Relaxed structures: TaB2

Shear strain was applied to TaB2 between [1-100] and [0001]. The strain is the decrease of the right angle between them, in hundredths of a radian. Only the atoms relaxed in the strained cells.

TaB2 (P6/mmm), +1.8% shear strain between [1-100] and [0001], relaxed in PBEsol:
{"group": "C2/m", "cell": {"a": 5.344, "b": 3.085, "c": 3.286, "beta": 91.03}, "sites": [["B", "4i", 0.1666, 0.5, 0.5], ["Ta", "2a", 0, 0, 0]]}

TaB2 (P6/mmm), +1.8% shear strain between [1-100] and [0001], relaxed in r2SCAN:
{"group": "C2/m", "cell": {"a": 5.351, "b": 3.089, "c": 3.309, "beta": 91.03}, "sites": [["B", "4i", 0.1666, 0.5, 0.5], ["Ta", "2a", 0, 0, 0]]}

TaB2 (P6/mmm), +3.6% shear strain between [1-100] and [0001], relaxed in PBEsol:
{"group": "C2/m", "cell": {"a": 5.345, "b": 3.085, "c": 3.286, "beta": 92.06}, "sites": [["B", "4i", 0.1665, 0.5, 0.5], ["Ta", "2a", 0, 0, 0]]}

TaB2 (P6/mmm), +3.6% shear strain between [1-100] and [0001], relaxed in r2SCAN:
{"group": "C2/m", "cell": {"a": 5.351, "b": 3.089, "c": 3.309, "beta": 92.06}, "sites": [["B", "4i", 0.1665, 0.5, 0.5], ["Ta", "2a", 0, 0, 0]]}

TaB2 (P6/mmm), +5.4% shear strain between [1-100] and [0001], relaxed in PBEsol:
{"group": "C2/m", "cell": {"a": 5.346, "b": 3.085, "c": 3.287, "beta": 93.09}, "sites": [["B", "4i", 0.1664, 0.5, 0.5], ["Ta", "2a", 0, 0, 0]]}

TaB2 (P6/mmm), +5.4% shear strain between [1-100] and [0001], relaxed in r2SCAN:
{"group": "C2/m", "cell": {"a": 5.352, "b": 3.089, "c": 3.31, "beta": 93.09}, "sites": [["B", "4i", 0.1664, 0.5, 0.5], ["Ta", "2a", 0, 0, 0]]}
